Relaxed structures: Br3F

Hydrostatic pressure was applied to Br3F. The atoms and the lattice relaxed at each pressure.

Br3F (Cmc21), relaxed in r2SCAN+D4 (VASP):
{"group": "Cmc2_1", "cell": {"a": 7.039, "b": 8.353, "c": 7.515}, "sites": [["Br", "4a", 0, 0.0021, 0.5142], ["Br", "4a", 0, 0.2782, 0.9391], ["Br", "4a", 0, 0.318, 0.5964], ["F", "4a", 0, 0.3685, 0.3498]]}

Br3F (Cmc21), relaxed in SCAN+rVV10 (VASP):
{"group": "Cmc2_1", "cell": {"a": 6.922, "b": 8.302, "c": 7.412}, "sites": [["Br", "4a", 0, 0.0071, 0.5162], ["Br", "4a", 0, 0.2781, 0.9414], ["Br", "4a", 0, 0.3186, 0.5964], ["F", "4a", 0, 0.3677, 0.3455]]}

Br3F (Cmc21), at 2 GPa, relaxed in rVV10 (our DFT code):
{"group": "Cmc2_1", "cell": {"a": 6.575, "b": 8.245, "c": 7.227}, "sites": [["Br", "4a", 0, 0.0031, 0.5242], ["Br", "4a", 0, 0.2911, 0.9511], ["Br", "4a", 0, 0.3189, 0.5982], ["F", "4a", 0, 0.3631, 0.326]]}

Br3F (Cmc21), at 2 GPa, relaxed in r2SCAN+D4 (VASP):
{"group": "Cmc2_1", "cell": {"a": 6.586, "b": 8.159, "c": 7.254}, "sites": [["Br", "4a", 0, 0.0031, 0.5201], ["Br", "4a", 0, 0.2854, 0.9453], ["Br", "4a", 0, 0.3193, 0.5975], ["F", "4a", 0, 0.3625, 0.3366]]}

Br3F (Cmc21), at 2 GPa, relaxed in SCAN+rVV10 (VASP):
{"group": "Cmc2_1", "cell": {"a": 6.534, "b": 8.13, "c": 7.207}, "sites": [["Br", "4a", 0, 0.0069, 0.5211], ["Br", "4a", 0, 0.2848, 0.9461], ["Br", "4a", 0, 0.3202, 0.5972], ["F", "4a", 0, 0.3629, 0.3351]]}

Br3F (Cmc21), at 2 GPa, relaxed in LDA (SIESTA):
{"group": "Cmc2_1", "cell": {"a": 6.331, "b": 7.987, "c": 6.948}, "sites": [["Br", "4a", 0, 0.0076, 0.5273], ["Br", "4a", 0, 0.2957, 0.9574], ["Br", "4a", 0, 0.3213, 0.6], ["F", "4a", 0, 0.3643, 0.3147]]}

Br3F (Cmc21), at 4 GPa, relaxed in rVV10 (our DFT code):
{"group": "Cmc2_1", "cell": {"a": 6.364, "b": 8.126, "c": 7.108}, "sites": [["Br", "4a", 0, 0.0034, 0.527], ["Br", "4a", 0, 0.2954, 0.9536], ["Br", "4a", 0, 0.3193, 0.6001], ["F", "4a", 0, 0.3596, 0.3189]]}

Br3F (Cmc21), at 4 GPa, relaxed in r2SCAN+D4 (VASP):
{"group": "Cmc2_1", "cell": {"a": 6.359, "b": 8.034, "c": 7.116}, "sites": [["Br", "4a", 0, 0.004, 0.5231], ["Br", "4a", 0, 0.2896, 0.9481], ["Br", "4a", 0, 0.3202, 0.5988], ["F", "4a", 0, 0.3596, 0.3294]]}

Br3F (Cmc21), at 4 GPa, relaxed in SCAN+rVV10 (VASP):
{"group": "Cmc2_1", "cell": {"a": 6.324, "b": 8.02, "c": 7.088}, "sites": [["Br", "4a", 0, 0.0074, 0.5235], ["Br", "4a", 0, 0.2883, 0.9485], ["Br", "4a", 0, 0.3214, 0.5983], ["F", "4a", 0, 0.3607, 0.3291]]}

Br3F (Cmc21), at 4 GPa, relaxed in LDA (SIESTA):
{"group": "Cmc2_1", "cell": {"a": 6.164, "b": 7.896, "c": 6.87}, "sites": [["Br", "4a", 0, 0.0061, 0.5301], ["Br", "4a", 0, 0.3004, 0.9595], ["Br", "4a", 0, 0.3205, 0.6018], ["F", "4a", 0, 0.36, 0.308]]}

Br3F (Cmc21), at 6 GPa, relaxed in rVV10 (our DFT code):
{"group": "Cmc2_1", "cell": {"a": 6.214, "b": 8.032, "c": 7.022}, "sites": [["Br", "4a", 0, 0.0034, 0.5292], ["Br", "4a", 0, 0.2989, 0.9554], ["Br", "4a", 0, 0.3193, 0.6019], ["F", "4a", 0, 0.3569, 0.3131]]}

Br3F (Cmc21), at 6 GPa, relaxed in r2SCAN+D4 (VASP):
{"group": "Cmc2_1", "cell": {"a": 6.2, "b": 7.939, "c": 7.02}, "sites": [["Br", "4a", 0, 0.0046, 0.5254], ["Br", "4a", 0, 0.2928, 0.9499], ["Br", "4a", 0, 0.3208, 0.6002], ["F", "4a", 0, 0.3572, 0.324]]}

Br3F (Cmc21), at 6 GPa, relaxed in SCAN+rVV10 (VASP):
{"group": "Cmc2_1", "cell": {"a": 6.177, "b": 7.928, "c": 7.004}, "sites": [["Br", "4a", 0, 0.0071, 0.5255], ["Br", "4a", 0, 0.2917, 0.9501], ["Br", "4a", 0, 0.3219, 0.5994], ["F", "4a", 0, 0.3581, 0.3245]]}

Br3F (Cmc21), at 6 GPa, relaxed in LDA (SIESTA):
{"group": "Cmc2_1", "cell": {"a": 6.039, "b": 7.821, "c": 6.806}, "sites": [["Br", "4a", 0, 0.0045, 0.5325], ["Br", "4a", 0, 0.3049, 0.9616], ["Br", "4a", 0, 0.3191, 0.604], ["F", "4a", 0, 0.3566, 0.3014]]}
